Relaxed structures: TaMoS2Se2

In TaMoS2Se2, every Mo atom was replaced by V or W. Each began in the structure of TaMoS2Se2, and the atoms and the lattice relaxed within its symmetry.

TaVS2Se2 (R3m), spin-polarized, relaxed in r2SCAN+D3(BJ) (VASP):
{"group": "R3m", "cell": {"a": 3.327, "c": 36.963}, "sites": [["S", "3a", 0, 0, 0.2098], ["S", "3a", 0, 0, 0.7064], ["Se", "3a", 0, 0, 0.122], ["Se", "3a", 0, 0, 0.6248], ["Ta", "3a", 0, 0, 0.8353], ["V", "3a", 0, 0, 0.3353]]}

TaWS2Se2 (R3m), relaxed in rev-vdW-DF2 (VASP):
{"group": "R3m", "cell": {"a": 3.313, "c": 37.38}, "sites": [["S", "3a", 0, 0, 0.2916], ["S", "3a", 0, 0, 0.7897], ["Se", "3a", 0, 0, 0.3773], ["Se", "3a", 0, 0, 0.8779], ["Ta", "3a", 0, 0, 0.1644], ["W", "3a", 0, 0, 0.6653]]}

TaWS2Se2 (R3m), relaxed in r2SCAN+D3(BJ) (VASP):
{"group": "R3m", "cell": {"a": 3.312, "c": 37.489}, "sites": [["S", "3a", 0, 0, 0.2922], ["S", "3a", 0, 0, 0.7904], ["Se", "3a", 0, 0, 0.3767], ["Se", "3a", 0, 0, 0.8772], ["Ta", "3a", 0, 0, 0.1645], ["W", "3a", 0, 0, 0.6654]]}

TaVS2Se2 (R3m), held on the lattice of TaMoS2Se2, spin-polarized, relaxed in rev-vdW-DF2 (VASP):
{"group": "R3m", "cell": {"a": 3.315, "c": 37.197}, "sites": [["S", "3a", 0, 0, 0.2937], ["S", "3a", 0, 0, 0.7899], ["Se", "3a", 0, 0, 0.3752], ["Se", "3a", 0, 0, 0.8786], ["Ta", "3a", 0, 0, 0.1647], ["V", "3a", 0, 0, 0.6643]]}

TaVS2Se2 (R3m), held on the lattice of TaMoS2Se2, spin-polarized, relaxed in r2SCAN+D3(BJ) (VASP):
{"group": "R3m", "cell": {"a": 3.316, "c": 37.343}, "sites": [["S", "3a", 0, 0, 0.294], ["S", "3a", 0, 0, 0.7904], ["Se", "3a", 0, 0, 0.375], ["Se", "3a", 0, 0, 0.8776], ["Ta", "3a", 0, 0, 0.1646], ["V", "3a", 0, 0, 0.6648]]}
